FeIr2Rh2 (Cm)

FeIr2Rh2 was modelled from FeIr4 (I4/m) by replacing 50% of the Ir by Rh in an ordered pattern.

Method
The geometry is from r2SCAN (our DFT code, 500 eV cutoff) under symmetry constraints. Values from the hybrid HSE06 (our DFT code) and PBEsol (our DFT code) follow a separate relaxation.

Computing times, on virtual CPUs of a shared AMD EPYC server
Method | k-points | One run
r2SCAN (our DFT code) | 12×12×12 | 4 min on 4 CPUs
PBEsol (our DFT code) | 12×12×12 | 2.7 min on 2 CPUs
r2SCAN+SOC (VASP) | 12×12×12 | not given
r2SCAN (our DFT code, second run) | 12×12×12 | 3.1 min on 2 CPUs
HSE06 (our DFT code) | 10×10×10 | 1.9 min on 16 CPUs
HISS (our DFT code) | 10×10×10 | 2.2 min on 16 CPUs
PBEsol+DMFT (w2dynamics) | 10×10×10 | not given
One run is the wall time to compute the 5-atom cell from scratch, at fixed geometry with those k-points, plus any analysis of its bands, orbitals and charges, which differs between methods. DMFT's k-points and times are for primitive cells, which can have fewer atoms, and one run covers its bands and all the iterations of its loop.

r2SCAN tends to overstate a metal's moments. HSE06 tends to make a metal's bands too wide and its moments too large, so a GGA is often nearer to measurement. The density of states is a broadened average over interpolated bands, and can be 20% or more from the value at the Fermi level itself. Bulk FeIr2Rh2 was computed with parallel spins. At its relaxed geometry under PBEsol, the lower of two antiparallel starts ends about 45 meV per magnetic atom lower, so the moment, gap and stability given are not the ground state's. That test may not hold for r2SCAN, which finds much larger moments.

Properties
Property | r2SCAN | HSE06 | PBEsol
Formation energy (eV/atom) | −0.076 | −0.161 | −0.036
Spin moment per atom (μB) | 0.77 | 0.84 | 0.55
Volume per atom (Å³) | 13.70 | 13.66 | 13.31
Bulk modulus (GPa) | n/a | n/a | 292
Density of states within 0.4 eV of E_F (states/eV per atom) | 0.90 | 0.56 | 1.12

It has no band gap in r2SCAN, and the states at the Fermi level are mainly Ir d and Rh d. It has none in HSE06 or HISS either. Dynamical mean-field theory (PBEsol+DMFT in w2dynamics; U = 6.6 eV and J = 0.82 eV on Fe d; U = 4.5 eV and J = 0.67 eV on Rh d) describes the paramagnet at 600 K. Such results depend on U and J. The paramagnet is a bad metal, in which d electrons of Fe scatter too strongly to form quasiparticles, so it has no mass enhancement. It has unscreened d moments of up to 2.1 μB.

Stability
At 0 K, r2SCAN finds no imaginary vibration at the zone centre. Its r2SCAN energy of mixing from FeIr4 and FeRh4 in the I4/m structure is −11 meV/atom.

Structure
The crystal is monoclinic (Cm). Its primitive cell in POSCAR format:
FeIr2Rh2
1.0
-2.9962 2.9961 1.9089
2.9962 -2.9961 1.9089
2.9949 2.9948 -1.9089
Fe Rh Ir
1 2 2
Direct
0.9993 0.9999 0.9992
0.1988 0.3953 0.5941
0.3976 0.8022 0.1998
0.8021 0.6009 0.403
0.6022 0.2017 0.8039